SnBiTe3 (P21/m)

SnBiTe3 was built from SnAsTe3 (P21/m) by replacing As by Bi.

How was it computed?
The geometry is from r2SCAN (VASP, 450 eV cutoff) under symmetry constraints. Values from PBEsol (GPAW) and the machine-learned potential PET-MAD-S 1.6 follow a separate relaxation.

Computing times, on virtual CPUs of a shared Intel Xeon server
Method | k-points | One run
r2SCAN (VASP) | 4×8×3 | not given
PBEsol (GPAW) | 4×8×3 | 3.1 min on 4 CPUs
TPSS (VASP) | 4×8×3 | not given
HSE06 (VASP) | 4×8×4 | not given
PET-MAD-S 1.6 | n/a | under 1 s on 1 CPU
One run is the wall time to compute the 10-atom cell from scratch, at fixed geometry with those k-points, plus any analysis of its bands, orbitals and charges, which differs between methods. HSE06 (VASP) takes its exact exchange from every second k-point along each axis.

Optical values are for the mean permittivity over polarisations, from direct transitions, broadened by 0.1 eV or more, and lack excitons, local fields and phonons. They have a k-mesh of their own (6×12×4), which can leave them a few per cent off. Free electrons have Gaussian fillings of 0.2 eV here, and an assumed damping of 0.1 eV. In tests on known metals, the reflectance of orange or red light was typically 5 points off, but up to 30 in coloured ones such as copper and gold. In tests on known crystals, the index and extinction at 193 nm were typically 0.1 off, and at times 0.6.

Where are the atoms?
The crystal is monoclinic (P21/m). Its primitive cell in fractional coordinates:
a, b, c = 7.457, 4.307, 11.277 Å; α, β, γ = 90°, 100.8°, 90°
Bi 0.365 0.75 0.8512
Bi 0.635 0.25 0.1488
Sn 0.2263 0.75 0.4925
Sn 0.7737 0.25 0.5075
Te 0.5377 0.75 0.3461
Te 0.4623 0.25 0.6539
Te 0.7581 0.75 0.99
Te 0.2419 0.25 0.01
Te 0.9634 0.75 0.6691
Te 0.0366 0.25 0.3309

What is known of its stability?
At 0 K, PET-MAD-S 1.6 finds no imaginary vibration in a supercell of 80 atoms.

What does the calculation predict?
Property | r2SCAN | PBEsol | PET-MAD-S 1.6
Formation energy (eV/atom) | −0.206 | −0.167 | −0.229
Volume per atom (Å³) | 35.58 | 33.28 | 35.36
Reflectance at 589 nm (%) | 50.3 | 59.3 | n/a
Refractive index at 589 nm | 4.98 | 5.23 | n/a
Extinction coefficient at 193 nm | 1.84 | 1.90 | n/a
Bulk modulus (GPa) | n/a | n/a | 26

It has no band gap in r2SCAN, and the states at the Fermi level are mainly Te p and Sn s. It has none in HSE06 either.